Crystal record: IrCuAl2 (P-6m2)

IrCuAl2 was modelled from AgCuAl2 (P-6m2; itself made from AgAl by substitution) by replacing Ag by Ir.

We optimised the atoms and lattice with plane-wave PBEsol in VASP, keeping the symmetry. For comparison we relaxed it with LDA (GPAW).

Computing times, on virtual CPUs of a shared Intel Xeon server
Method | k-points | One run
PBEsol (VASP) | 16×16×5 | not given
LDA (GPAW) | 16×16×5 | 42 s on 2 CPUs
r2SCAN (GPAW) | 16×16×5 | 2.8 min on 2 CPUs
One run is the wall time to compute the 4-atom cell from scratch, at fixed geometry with those k-points, plus any analysis of its bands, orbitals and charges, which differs between methods.

The thermal expansion is from quasi-harmonic theory to first order, for the perfect crystal. Against 85 measured crystals, PBEsol's mean coefficient was typically 8% off in insulators and 12% in metals, mostly too low, and one time in ten a quarter off or more. The phonons were computed in supercells, with k-meshes of their own and a smearing of 0.3 eV. Against 17 measured crystals, PBEsol was typically 15% off along one axis, and one time in ten a third off or more. The c axis is each cell's own axis of highest symmetry.

The crystal is hexagonal (P-6m2). Its primitive cell in extended XYZ format, in Å:
4
Lattice="2.8348 0 0 -1.4174 2.455 0 0 0 7.9401" pbc="T T T"
Al 0 0 1.983
Al 0 0 5.957
Cu 1.417 0.818 0
Ir 1.417 0.818 3.97

Formation energy (eV/atom): PBEsol gives −0.365, LDA gives −0.359
Volume per atom (Å³): PBEsol gives 13.82, LDA gives 13.47
Mean linear thermal expansion coefficient at 300 K (10⁻⁶/K): PBEsol gives 11.6
Thermal expansion coefficient across the c axis at 300 K (10⁻⁶/K): PBEsol gives 12.3
Thermal expansion coefficient along the c axis at 300 K (10⁻⁶/K): PBEsol gives 10.28

It has no band gap in PBEsol.

A sample of this composition has been made, with a cell that fits Cmme (Meshi et al., 2010).

At 0 K, PBEsol finds no imaginary vibration at the zone centre.